Relaxed structures: Ga6AlAs4Sb3

One point defect at a time was put into Ga6AlAs4Sb3: As vacancy (site 1 of 4); Ga-on-As antisite (site 1 of 4); As vacancy (site 3 of 4). The perfect cell has 42 atoms. Its lattice was held, and the atoms relaxed.

Ga6AlAs4Sb3 (Cm), relaxed in r2SCAN:
{"group": "Cm", "cell": {"a": 7.196, "b": 4.155, "c": 23.859, "beta": 95.77}, "sites": [["Al", "2a", 0.4269, 0, 0.2807], ["As", "2a", 0.0377, 0, 0.1129], ["As", "2a", 0.1083, 0.5, 0.8248], ["As", "2a", 0.2498, 0.5, 0.2492], ["As", "2a", 0.4614, 0, 0.3845], ["Ga", "2a", 0.0032, 0, 0.0097], ["Ga", "2a", 0.0739, 0.5, 0.7217], ["Ga", "2a", 0.1389, 0, 0.4168], ["Ga", "2a", 0.2151, 0.5, 0.1451], ["Ga", "2a", 0.2858, 0, 0.8572], ["Ga", "2a", 0.3565, 0.5, 0.5695], ["Sb", "2a", 0.1762, 0, 0.5285], ["Sb", "2a", 0.3229, 0, 0.9688], ["Sb", "2a", 0.3935, 0.5, 0.6805]]}

A neutral As vacancy (site 1 of 4) in Ga6AlAs4Sb3 (Cm), 42-atom cell, relaxed in r2SCAN:
41
Lattice="0 -7.1964 0 -6.2322 -3.5982 0 2.0774 -1.1994 -23.7379" pbc="T T T"
Sb -2.073 -10.438 -23.052
Sb -3.835 -7.381 -23.066
Sb -0.306 -7.379 -23.052
Ga -4.127 -7.212 -20.409
Ga -0.025 -7.213 -20.396
Ga -2.075 -3.568 -20.396
As -4.17 -9.604 -19.588
As -2.077 -5.979 -19.588
As 0.019 -2.41 -19.587
Ga -4.167 -9.603 -17.138
Ga -2.077 -5.982 -17.138
Ga 0.015 -2.407 -17.138
Sb -2.076 -8.397 -16.152
Sb -4.154 -4.798 -16.112
Sb 0.001 -4.798 -16.112
Ga -2.078 -8.396 -13.498
Ga -4.155 -4.797 -13.469
Ga 0 -4.798 -13.469
Sb -4.15 -7.199 -12.484
Sb -0.005 -7.199 -12.482
Sb -2.078 -3.592 -12.482
Ga -4.154 -7.197 -9.809
Ga -0.003 -7.197 -9.809
Ga -2.078 -3.595 -9.809
As -4.157 -9.596 -9.026
As -2.078 -5.995 -9.026
As 0 -2.399 -9.026
Al -4.156 -9.593 -6.54
Al -2.08 -5.997 -6.54
Al 0 -2.399 -6.54
As -2.081 -8.394 -5.777
As -4.156 -4.8 -5.779
As 0.002 -4.795 -5.779
Ga -2.052 -8.41 -3.266
Ga -4.158 -4.762 -3.27
Ga -0.033 -4.812 -3.27
Ga -4.159 -7.194 -2.659
As -0.002 -7.194 -2.547
As -2.081 -3.598 -2.547
Ga 0.001 -7.195 -0.093
Ga -2.078 -3.6 -0.093

A neutral As vacancy (site 1 of 4) in Ga6AlAs4Sb3 (Cm), 42-atom cell, relaxed in PBEsol:
41
Lattice="0 -7.1808 0 -6.2187 -3.5904 0 2.0729 -1.1968 -23.6786" pbc="T T T"
Sb -2.073 -10.375 -23.084
Sb -3.807 -7.376 -23.082
Sb -0.343 -7.379 -23.084
Ga -4.112 -7.2 -20.414
Ga -0.037 -7.2 -20.416
Ga -2.075 -3.548 -20.416
As -4.169 -9.586 -19.597
As -2.075 -5.958 -19.597
As 0.019 -2.404 -19.597
Ga -4.162 -9.584 -17.141
Ga -2.073 -5.966 -17.141
Ga 0.015 -2.402 -17.141
Sb -2.073 -8.377 -16.145
Sb -4.146 -4.788 -16.098
Sb 0 -4.787 -16.098
Ga -2.075 -8.377 -13.489
Ga -4.146 -4.789 -13.452
Ga 0.001 -4.786 -13.452
Sb -0.007 -7.185 -12.457
Sb -2.073 -3.583 -12.457
Sb -4.14 -7.184 -12.45
Ga -4.143 -7.182 -9.769
Ga -0.002 -7.183 -9.779
Ga -2.072 -3.588 -9.779
As -4.147 -9.581 -8.987
As -2.068 -5.98 -8.987
As -0.003 -2.392 -8.987
Al -4.145 -9.581 -6.49
Al -2.066 -5.982 -6.49
Al -0.002 -2.392 -6.491
As -2.087 -8.369 -5.718
As -4.144 -4.807 -5.716
As 0.018 -4.779 -5.716
Ga -2.084 -8.371 -3.21
Ga -4.146 -4.803 -3.209
Ga 0.013 -4.78 -3.209
As 0 -7.181 -2.537
As -2.073 -3.591 -2.537
Ga -4.144 -7.182 -2.219
Ga 0 -7.18 -0.088
Ga -2.074 -3.591 -0.088

A neutral Ga-on-As antisite (site 1 of 4) in Ga6AlAs4Sb3 (Cm), 42-atom cell, spin-polarized, relaxed in r2SCAN:
42
Lattice="0 -7.1964 0 -6.2322 -3.5982 0 2.0774 -1.1994 -23.7379" pbc="T T T"
Sb -4.14 -7.205 -22.994
Sb 0.006 -7.203 -22.982
Sb -2.069 -3.6 -22.982
Ga -4.16 -7.193 -20.352
Ga 0.015 -7.192 -20.344
Ga -2.073 -3.614 -20.344
As -4.142 -9.591 -19.57
As -2.074 -6.01 -19.57
As -0.004 -2.397 -19.572
Ga -4.149 -9.593 -17.131
Ga -2.076 -6.003 -17.131
Ga -0.001 -2.398 -17.133
Sb -2.074 -8.397 -16.137
Sb -4.153 -4.798 -16.149
Sb 0.001 -4.799 -16.149
Ga -2.077 -8.396 -13.509
Ga -4.156 -4.795 -13.519
Ga -0.002 -4.798 -13.519
Sb -4.157 -7.195 -12.549
Sb 0.001 -7.195 -12.54
Sb -2.078 -3.599 -12.54
Ga -4.159 -7.194 -9.892
Ga -0.003 -7.194 -9.881
Ga -2.081 -3.597 -9.881
As -4.158 -9.588 -9.13
As -2.085 -5.998 -9.13
As -0.002 -2.397 -9.129
Al -4.162 -9.582 -6.654
Al -2.092 -5.998 -6.654
Al -0.001 -2.398 -6.652
As -2.076 -8.397 -5.923
As -4.162 -4.779 -5.933
As -0.02 -4.8 -5.933
Ga -2.104 -8.38 -3.423
Ga -4.163 -4.83 -3.438
Ga 0.024 -4.775 -3.438
Ga -4.163 -7.192 -2.676
As -0.001 -7.19 -2.704
As -2.083 -3.6 -2.704
Ga -4.136 -7.207 -0.268
Ga 0.009 -7.199 -0.266
Ga -2.071 -3.604 -0.266

A neutral Ga-on-As antisite (site 1 of 4) in Ga6AlAs4Sb3 (Cm), 42-atom cell, spin-polarized, relaxed in PBEsol:
42
Lattice="0 -7.1808 0 -6.2187 -3.5904 0 2.0729 -1.1968 -23.6786" pbc="T T T"
Sb -4.136 -7.186 -22.933
Sb -0.001 -7.185 -22.927
Sb -2.069 -3.588 -22.927
Ga -4.153 -7.176 -20.294
Ga 0.011 -7.176 -20.29
Ga -2.072 -3.602 -20.29
As -4.136 -9.569 -19.532
As -2.072 -5.995 -19.532
As -0.007 -2.389 -19.533
Ga -4.14 -9.572 -17.095
Ga -2.072 -5.99 -17.095
Ga -0.001 -2.393 -17.096
Sb -2.071 -8.379 -16.096
Sb -4.144 -4.787 -16.108
Sb 0.001 -4.788 -16.108
Ga -2.071 -8.379 -13.475
Ga -4.146 -4.785 -13.485
Ga -0.002 -4.788 -13.485
Sb -4.148 -7.18 -12.511
Sb 0.001 -7.18 -12.501
Sb -2.073 -3.592 -12.501
Ga -4.148 -7.179 -9.86
Ga -0.001 -7.179 -9.847
Ga -2.074 -3.591 -9.847
As -4.146 -9.569 -9.113
As -2.078 -5.986 -9.113
As 0 -2.394 -9.112
Al -4.149 -9.562 -6.636
Al -2.085 -5.987 -6.636
Al 0.005 -2.396 -6.634
As -2.066 -8.382 -5.905
As -4.149 -4.771 -5.91
As -0.016 -4.793 -5.91
Ga -2.097 -8.364 -3.41
Ga -4.148 -4.815 -3.417
Ga 0.023 -4.771 -3.417
Ga -4.151 -7.178 -2.691
As -0.001 -7.179 -2.703
As -2.075 -3.591 -2.703
Ga -4.138 -7.185 -0.278
Ga 0.004 -7.182 -0.269
Ga -2.07 -3.593 -0.269

A neutral As vacancy (site 3 of 4) in Ga6AlAs4Sb3 (Cm), 42-atom cell, relaxed in r2SCAN:
41
Lattice="0 -7.1964 0 -6.2322 -3.5982 0 2.0774 -1.1994 -23.7379" pbc="T T T"
Sb -4.195 -7.17 -23.022
Sb -0.045 -7.17 -23.046
Sb -2.12 -3.577 -23.022
Ga -4.155 -7.193 -20.351
Ga -0.003 -7.194 -20.372
Ga -2.08 -3.6 -20.351
As -4.157 -9.597 -19.564
As -2.067 -6.003 -19.551
As 0 -2.396 -19.564
Ga -4.131 -9.603 -17.098
Ga -2.028 -6.025 -17.078
Ga 0.018 -2.416 -17.098
Sb -2.054 -8.431 -16.06
Sb -4.114 -4.821 -16.118
Sb 0.042 -4.8 -16.06
Ga -4.005 -4.884 -13.475
Ga -2.061 -8.5 -13.381
Ga 0.098 -4.76 -13.381
Sb 0.083 -7.244 -12.6
Sb -4.033 -7.206 -12.302
Sb -2.008 -3.698 -12.302
Ga 0.472 -7.469 -10.033
Ga -3.841 -7.047 -9.523
Ga -2.05 -3.945 -9.523
As -4.061 -9.583 -9.123
As 0.037 -2.486 -9.123
Al -2.31 -5.862 -7.116
Al -4.291 -9.533 -6.697
Al -0.122 -2.312 -6.697
As -2.208 -8.252 -6.063
As -0.189 -4.756 -6.063
As -4.267 -4.733 -5.985
Ga -2.159 -8.302 -3.575
Ga -0.122 -4.774 -3.575
Ga -4.204 -4.769 -3.518
As -4.252 -7.168 -2.759
As -0.064 -7.159 -2.753
As -2.15 -3.528 -2.759
Ga -4.21 -7.178 -0.294
Ga -0.045 -7.171 -0.291
Ga -2.121 -3.56 -0.294

A neutral As vacancy (site 3 of 4) in Ga6AlAs4Sb3 (Cm), 42-atom cell, relaxed in PBEsol:
41
Lattice="0 -7.1808 0 -6.2187 -3.5904 0 2.0729 -1.1968 -23.6786" pbc="T T T"
Sb -4.183 -7.155 -22.957
Sb -0.043 -7.156 -22.99
Sb -2.114 -3.571 -22.957
Ga -4.146 -7.176 -20.284
Ga -0.006 -7.177 -20.312
Ga -2.077 -3.593 -20.284
As -4.152 -9.575 -19.507
As -2.063 -5.99 -19.487
As -0.002 -2.388 -19.507
Ga -4.13 -9.579 -17.038
Ga -2.026 -6.011 -17.01
Ga 0.012 -2.405 -17.038
Sb -4.111 -4.807 -16.055
Sb -2.058 -8.414 -15.995
Sb 0.039 -4.782 -15.995
Ga -3.995 -4.874 -13.413
Ga -2.071 -8.485 -13.32
Ga 0.094 -4.735 -13.32
Sb 0.073 -7.223 -12.555
Sb -4.027 -7.184 -12.219
Sb -2.01 -3.691 -12.219
Ga 0.434 -7.432 -9.98
Ga -3.796 -7.006 -9.44
Ga -2.049 -3.981 -9.44
As -4.037 -9.553 -9.132
As 0.036 -2.498 -9.132
Al -2.302 -5.852 -7.185
Al -4.279 -9.51 -6.704
Al -0.123 -2.311 -6.704
As -2.2 -8.222 -6.078
As -0.198 -4.755 -6.078
As -4.245 -4.73 -6.005
Ga -2.147 -8.285 -3.602
Ga -0.117 -4.77 -3.602
Ga -4.183 -4.766 -3.546
As -4.24 -7.16 -2.778
As -0.054 -7.15 -2.774
As -2.138 -3.519 -2.778
Ga -4.2 -7.165 -0.323
Ga -0.039 -7.158 -0.322
Ga -2.114 -3.551 -0.323
